Relaxed structures: Hf2Si3C4Ge

Biaxial strain was applied to Hf2Si3C4Ge in the (0001) plane. Positive strain is tensile. Indices refer to the conventional cell of the ordered crystal (R3m). The atoms and the rest of the lattice relaxed, so that the only stress is the imposed one.

Hf2Si3C4Ge (R3m), -1.5% biaxial strain in the (0001) plane, relaxed in rev-vdW-DF2 (VASP):
{"group": "R3m", "cell": {"a": 3.144, "c": 46.802}, "sites": [["C", "3a", 0, 0, 0.0015], ["C", "3a", 0, 0, 0.3886], ["C", "3a", 0, 0, 0.5991], ["C", "3a", 0, 0, 0.8807], ["Ge", "3a", 0, 0, 0.1195], ["Hf", "3a", 0, 0, 0.834], ["Hf", "3a", 0, 0, 0.9532], ["Si", "3a", 0, 0, 0.0675], ["Si", "3a", 0, 0, 0.3469], ["Si", "3a", 0, 0, 0.559]]}

Hf2Si3C4Ge (R3m), +1.5% biaxial strain in the (0001) plane, relaxed in rev-vdW-DF2 (VASP):
{"group": "R3m", "cell": {"a": 3.24, "c": 46.152}, "sites": [["C", "3a", 0, 0, 0.0011], ["C", "3a", 0, 0, 0.3886], ["C", "3a", 0, 0, 0.5997], ["C", "3a", 0, 0, 0.8814], ["Ge", "3a", 0, 0, 0.1199], ["Hf", "3a", 0, 0, 0.8343], ["Hf", "3a", 0, 0, 0.9523], ["Si", "3a", 0, 0, 0.0673], ["Si", "3a", 0, 0, 0.3463], ["Si", "3a", 0, 0, 0.5592]]}

Hf2Si3C4Ge (R3m), +3% biaxial strain in the (0001) plane, relaxed in rev-vdW-DF2 (VASP):
{"group": "R3m", "cell": {"a": 3.288, "c": 45.794}, "sites": [["C", "3a", 0, 0, 0.0008], ["C", "3a", 0, 0, 0.3885], ["C", "3a", 0, 0, 0.6001], ["C", "3a", 0, 0, 0.8818], ["Ge", "3a", 0, 0, 0.1201], ["Hf", "3a", 0, 0, 0.8346], ["Hf", "3a", 0, 0, 0.9518], ["Si", "3a", 0, 0, 0.0672], ["Si", "3a", 0, 0, 0.346], ["Si", "3a", 0, 0, 0.5593]]}

Hf2Si3C4Ge (R3m), +3% biaxial strain in the (0001) plane, other dimensions held, relaxed in rev-vdW-DF2 (VASP):
{"group": "R3m", "cell": {"a": 3.288, "c": 46.486}, "sites": [["C", "3a", 0, 0, 0.0007], ["C", "3a", 0, 0, 0.3883], ["C", "3a", 0, 0, 0.6], ["C", "3a", 0, 0, 0.8816], ["Ge", "3a", 0, 0, 0.12], ["Hf", "3a", 0, 0, 0.8347], ["Hf", "3a", 0, 0, 0.9519], ["Si", "3a", 0, 0, 0.0671], ["Si", "3a", 0, 0, 0.346], ["Si", "3a", 0, 0, 0.5595]]}
